Relaxed structures: AlBNP

In AlBNP, every P atom was replaced by As or Sb. Each began in the structure of AlBNP, and the atoms and the lattice relaxed within its symmetry.

AlBNP (P3m1), unstable to distortion according to a learned potential, relaxed in rev-vdW-DF2 (Quantum ESPRESSO):
{"group": "P3m1", "cell": {"a": 3.024, "c": 13.666}, "sites": [["Al", "1a", 0, 0, 0.3899], ["Al", "1a", 0, 0, 0.7918], ["B", "1a", 0, 0, 0.1412], ["B", "1a", 0, 0, 0.6387], ["N", "1b", "1/3", "2/3", 0.3858], ["N", "1c", "2/3", "1/3", 0.1416], ["P", "1b", "1/3", "2/3", 0.9093], ["P", "1c", "2/3", "1/3", 0.6018]]}

AlBNP (P3m1), unstable to distortion according to a learned potential, relaxed in r2SCAN+rVV10 (VASP):
{"group": "P3m1", "cell": {"a": 3.013, "c": 13.72}, "sites": [["Al", "1a", 0, 0, 0.3892], ["Al", "1a", 0, 0, 0.7912], ["B", "1a", 0, 0, 0.1401], ["B", "1a", 0, 0, 0.6396], ["N", "1b", "1/3", "2/3", 0.387], ["N", "1c", "2/3", "1/3", 0.1406], ["P", "1b", "1/3", "2/3", 0.9058], ["P", "1c", "2/3", "1/3", 0.6065]]}

AlBNP (P3m1), unstable to distortion according to a learned potential, relaxed in LDA (CP2K):
{"group": "P3m1", "cell": {"a": 2.979, "c": 13.406}, "sites": [["Al", "1a", 0, 0, 0.3905], ["Al", "1a", 0, 0, 0.7912], ["B", "1a", 0, 0, 0.1419], ["B", "1a", 0, 0, 0.6372], ["N", "1b", "1/3", "2/3", 0.3865], ["N", "1c", "2/3", "1/3", 0.1424], ["P", "1b", "1/3", "2/3", 0.9097], ["P", "1c", "2/3", "1/3", 0.6007]]}

AlBNAs (P3m1), unstable to distortion according to a learned potential, relaxed in rev-vdW-DF2 (Quantum ESPRESSO):
{"group": "P3m1", "cell": {"a": 2.971, "c": 15.489}, "sites": [["Al", "1a", 0, 0, 0.3662], ["Al", "1a", 0, 0, 0.8002], ["As", "1b", "1/3", "2/3", 0.9282], ["As", "1c", "2/3", "1/3", 0.592], ["B", "1a", 0, 0, 0.1438], ["B", "1a", 0, 0, 0.6652], ["N", "1b", "1/3", "2/3", 0.3615], ["N", "1c", "2/3", "1/3", 0.143]]}

AlBNAs (P3m1), unstable to distortion according to a learned potential, relaxed in r2SCAN+rVV10 (VASP):
{"group": "P3m1", "cell": {"a": 2.955, "c": 15.474}, "sites": [["Al", "1a", 0, 0, 0.3665], ["Al", "1a", 0, 0, 0.8002], ["As", "1b", "1/3", "2/3", 0.9261], ["As", "1c", "2/3", "1/3", 0.5936], ["B", "1a", 0, 0, 0.1437], ["B", "1a", 0, 0, 0.6651], ["N", "1b", "1/3", "2/3", 0.3621], ["N", "1c", "2/3", "1/3", 0.1428]]}

AlBNAs (P3m1), unstable to distortion according to a learned potential, relaxed in LDA (CP2K):
{"group": "P3m1", "cell": {"a": 2.914, "c": 15.235}, "sites": [["Al", "1a", 0, 0, 0.3665], ["Al", "1a", 0, 0, 0.7996], ["As", "1b", "1/3", "2/3", 0.9302], ["As", "1c", "2/3", "1/3", 0.5902], ["B", "1a", 0, 0, 0.1448], ["B", "1a", 0, 0, 0.6633], ["N", "1b", "1/3", "2/3", 0.3616], ["N", "1c", "2/3", "1/3", 0.144]]}

AlBNSb (P3m1), unstable to distortion according to a learned potential, relaxed in rev-vdW-DF2 (Quantum ESPRESSO):
{"group": "P3m1", "cell": {"a": 2.966, "c": 17.786}, "sites": [["Al", "1a", 0, 0, 0.3564], ["Al", "1a", 0, 0, 0.7815], ["B", "1a", 0, 0, 0.1628], ["B", "1a", 0, 0, 0.6604], ["N", "1b", "1/3", "2/3", 0.3584], ["N", "1c", "2/3", "1/3", 0.1635], ["Sb", "1b", "1/3", "2/3", 0.9563], ["Sb", "1c", "2/3", "1/3", 0.5607]]}

AlBNSb (P3m1), unstable to distortion according to a learned potential, relaxed in r2SCAN+rVV10 (VASP):
{"group": "P3m1", "cell": {"a": 2.946, "c": 17.854}, "sites": [["Al", "1a", 0, 0, 0.3566], ["Al", "1a", 0, 0, 0.7806], ["B", "1a", 0, 0, 0.1634], ["B", "1a", 0, 0, 0.6602], ["N", "1b", "1/3", "2/3", 0.3583], ["N", "1c", "2/3", "1/3", 0.164], ["Sb", "1b", "1/3", "2/3", 0.9557], ["Sb", "1c", "2/3", "1/3", 0.5612]]}

AlBNSb (P3m1), unstable to distortion according to a learned potential, relaxed in LDA (CP2K):
{"group": "P3m1", "cell": {"a": 2.924, "c": 17.463}, "sites": [["Al", "1a", 0, 0, 0.3563], ["Al", "1a", 0, 0, 0.7827], ["B", "1a", 0, 0, 0.1624], ["B", "1a", 0, 0, 0.661], ["N", "1b", "1/3", "2/3", 0.358], ["N", "1c", "2/3", "1/3", 0.1631], ["Sb", "1b", "1/3", "2/3", 0.9564], ["Sb", "1c", "2/3", "1/3", 0.56]]}

AlBNAs (P3m1), held on the lattice of AlBNP, relaxed in rev-vdW-DF2 (Quantum ESPRESSO) (doubtful):
{"group": "P3m1", "cell": {"a": 3.03, "c": 13.63}, "sites": [["Al", "1a", 0, 0, 0.3645], ["Al", "1a", 0, 0, 0.8052], ["As", "1b", "1/3", "2/3", 0.9427], ["As", "1c", "2/3", "1/3", 0.5766], ["B", "1a", 0, 0, 0.1509], ["B", "1a", 0, 0, 0.6551], ["N", "1b", "1/3", "2/3", 0.3561], ["N", "1c", "2/3", "1/3", 0.149]]}

AlBNAs (P3m1), held on the lattice of AlBNP, relaxed in r2SCAN+rVV10 (VASP):
{"group": "P3m1", "cell": {"a": 3.017, "c": 13.705}, "sites": [["Al", "1a", 0, 0, 0.365], ["Al", "1a", 0, 0, 0.8052], ["As", "1b", "1/3", "2/3", 0.9396], ["As", "1c", "2/3", "1/3", 0.579], ["B", "1a", 0, 0, 0.1499], ["B", "1a", 0, 0, 0.6558], ["N", "1b", "1/3", "2/3", 0.3573], ["N", "1c", "2/3", "1/3", 0.1482]]}

AlBNAs (P3m1), held on the lattice of AlBNP, relaxed in LDA (CP2K):
{"group": "P3m1", "cell": {"a": 2.984, "c": 13.385}, "sites": [["Al", "1a", 0, 0, 0.3672], ["Al", "1a", 0, 0, 0.8038], ["As", "1b", "1/3", "2/3", 0.942], ["As", "1c", "2/3", "1/3", 0.5766], ["B", "1a", 0, 0, 0.1512], ["B", "1a", 0, 0, 0.6523], ["N", "1b", "1/3", "2/3", 0.3575], ["N", "1c", "2/3", "1/3", 0.1494]]}
